Crystal record: PbMn4Se2Te3 (I-4m2)

PbMn4Se2Te3 was modelled from PbCd4Se2Te3 (I-4m2; itself made from CdTe by substitution) by replacing Cd by Mn.

The geometry is from r2SCAN (VASP, 500 eV cutoff) under symmetry constraints. Single-point runs followed with the hybrid HSE06 (VASP). Values from PBEsol (VASP) follow a separate relaxation.

Computing times, on virtual CPUs of a shared Intel Xeon server
Method | k-points | One run
r2SCAN (VASP) | 7×7×7 | not given
PBEsol (VASP) | 7×7×7 | not given
HSE06 (VASP) | 4×4×4 | not given
PBEsol+DMFT (w2dynamics) | 8×8×8 | 17 min on 16 CPUs
One run is the wall time to compute the 10-atom cell from scratch, at fixed geometry with those k-points, plus any analysis of its bands, orbitals and charges, which differs between methods. DMFT's k-points and times are for primitive cells, which can have fewer atoms, and one run covers its bands and all the iterations of its loop.

A machine-learned potential finds that this structure, once disturbed, distorts and gains at least 23 meV per atom. Spin-orbit coupling is left out of the properties listed below, though the crystal holds Pb and Te. The formation energy's elemental references include antiferromagnetic fcc Mn. The spins were started parallel, and another order may lie lower.

The crystal is tetragonal (I-4m2). Its primitive cell in extended XYZ format, in Å:
10
Lattice="0 -4.4438 0 -4.4438 0 0 2.2219 -2.2219 -16.1712" pbc="T T T"
Se -2.222 -4.444 -5.118
Se -2.222 -4.444 -11.053
Mn 0 -4.444 -9.709
Mn -2.222 -2.222 -12.387
Mn 0 -4.444 -3.784
Mn -2.222 -2.222 -6.462
Te 0 -2.222 -13.984
Te 0 -2.222 -2.188
Te 0 -2.222 -8.086
Pb -2.222 -2.222 0

Method | Band gap (eV) | Formation energy (eV/atom) | Spin moment per atom (μB) | Volume per atom (Å³)
r2SCAN | 0.49 | −0.604 | 2.00 | 31.93
HSE06 | 1.20 | n/a | 2.00 | n/a
PBEsol | 0.00 | −0.019 | 1.94 | 29.95

In r2SCAN the valence edge is mainly Te p, Mn d and Se p; the conduction edge is mainly Mn d. Dynamical mean-field theory (PBEsol+DMFT in w2dynamics; U = 6 eV and J = 0.76 eV on Mn d; a static U of 3 eV on Se p and 2 eV on Te p) describes the paramagnet at 600 K. Such results depend on U and J, and a gap is typically 0.6 eV off. The paramagnet is an insulator, whose states are 13% Mn d just below the gap and 3% just above. It has a gap of about 1.4 eV and unscreened d moments of up to 4.8 μB.

At 0 K, the machine-learned potential PET-OMat-S finds a vibration that is very soft or unstable.